Relaxed structures: PdNi3Si4

One point defect at a time was put into PdNi3Si4: Ni vacancy (site 1 of 3); O interstitial. The perfect cell has 32 atoms. Its lattice was held, and the atoms relaxed.

A neutral Ni vacancy (site 1 of 3) in PdNi3Si4 (P21/m), 32-atom cell, relaxed in PBE:
31
Lattice="0 -6.8022 0 7.8043 0 -0.0367 -0.6599 3.4011 7.8175" pbc="T T T"
Pd 6.937 -4.321 0.737
Ni 3.164 -2.551 0.744
Pd 6.937 -0.781 0.737
Ni 3.141 -5.952 0.777
Si 1.575 -4.242 1.015
Si 1.575 -0.86 1.015
Si 4.614 -4.254 1.57
Si 4.614 -0.848 1.57
Si 6.613 -2.551 2.38
Si 6.717 0.85 2.702
Si 2.145 -2.551 2.953
Si 2.049 0.85 2.991
Ni 0.478 -4.172 3.12
Ni 0.478 -0.929 3.12
Ni 4.394 -2.551 3.196
Ni 4.387 0.85 3.176
Ni 2.766 -4.262 4.586
Ni 6.643 -2.551 4.649
Ni 2.766 -0.839 4.586
Si 5.076 -4.321 4.784
Si 5.076 -0.781 4.784
Si 0.467 -4.253 5.347
Si 0.467 -0.848 5.347
Si 2.573 -2.551 6.206
Si 2.501 0.85 6.192
Si 5.627 0.85 6.652
Si 5.52 -2.551 6.769
Ni 3.973 -0.805 7.03
Pd 0.179 0.85 7.032
Ni 3.973 2.506 7.03
Pd 0.203 -2.551 7.052

A neutral O interstitial in PdNi3Si4 (P21/m), 32-atom cell, relaxed in PBE:
33
Lattice="0 -6.8022 0 7.8043 0 -0.0367 -0.6599 3.4011 7.8175" pbc="T T T"
Pd 6.903 -4.278 0.742
Pd 6.989 -0.848 0.685
Ni 3.207 -5.974 0.77
Ni 3.268 -2.473 0.763
Si 1.6 -0.818 0.981
Si 1.717 -4.242 1.053
Si 4.599 -4.247 1.589
Si 4.677 -0.815 1.573
Si 6.615 -2.532 2.368
Si 6.682 0.845 2.42
Si 2.165 -2.469 2.914
Ni 0.532 -4.089 2.969
Si 2.079 0.876 2.977
Ni 0.491 -0.829 3.109
Ni 4.4 -2.536 3.175
Ni 4.367 0.87 3.178
Ni 2.811 -4.256 4.584
Ni 6.637 -2.399 4.589
Ni 2.709 -0.834 4.592
Ni 6.485 0.618 4.612
Si 5.101 -4.254 4.758
Si 4.918 -0.89 4.842
Si 0.672 -3.699 5.14
Si 0.509 -0.822 5.356
O -0.214 1.849 5.645
Si 2.599 -2.57 6.235
Si 2.6 0.846 6.232
Si 5.606 -2.551 6.737
Si 5.539 0.759 6.801
Ni 4.06 2.549 6.996
Pd 0.23 -2.407 7.137
Ni 3.954 -0.902 7.067
Pd 0.322 0.656 7.273
